Relaxed structures: YSc2In2N5

Biaxial strain was applied to YSc2In2N5 in the (0001) plane. Positive strain is tensile. Indices refer to the conventional cell of the ordered crystal (R-3m). The atoms and the rest of the lattice relaxed, so that the only stress is the imposed one.

YSc2In2N5 (R-3m), -0.8% biaxial strain in the (0001) plane, relaxed in PBEsol (VASP):
{"group": "R-3m", "cell": {"a": 3.254, "c": 39.954}, "sites": [["In", "6c", 0, 0, 0.2006], ["N", "3b", 0, 0, 0.5], ["N", "6c", 0, 0, 0.0987], ["N", "6c", 0, 0, 0.2974], ["Sc", "6c", 0, 0, 0.4015], ["Y", "3a", 0, 0, 0]]}

YSc2In2N5 (R-3m), +0.8% biaxial strain in the (0001) plane, relaxed in PBEsol (VASP):
{"group": "R-3m", "cell": {"a": 3.306, "c": 39.611}, "sites": [["In", "6c", 0, 0, 0.2006], ["N", "3b", 0, 0, 0.5], ["N", "6c", 0, 0, 0.0987], ["N", "6c", 0, 0, 0.2974], ["Sc", "6c", 0, 0, 0.4015], ["Y", "3a", 0, 0, 0]]}

YSc2In2N5 (R-3m), +1.6% biaxial strain in the (0001) plane, relaxed in PBEsol (VASP):
{"group": "R-3m", "cell": {"a": 3.332, "c": 39.441}, "sites": [["In", "6c", 0, 0, 0.2006], ["N", "3b", 0, 0, 0.5], ["N", "6c", 0, 0, 0.0987], ["N", "6c", 0, 0, 0.2974], ["Sc", "6c", 0, 0, 0.4016], ["Y", "3a", 0, 0, 0]]}

YSc2In2N5 (R-3m), +1.6% biaxial strain in the (0001) plane, other dimensions held, relaxed in PBEsol (VASP):
{"group": "R-3m", "cell": {"a": 3.332, "c": 39.783}, "sites": [["In", "6c", 0, 0, 0.2006], ["N", "3b", 0, 0, 0.5], ["N", "6c", 0, 0, 0.0987], ["N", "6c", 0, 0, 0.2975], ["Sc", "6c", 0, 0, 0.4015], ["Y", "3a", 0, 0, 0]]}
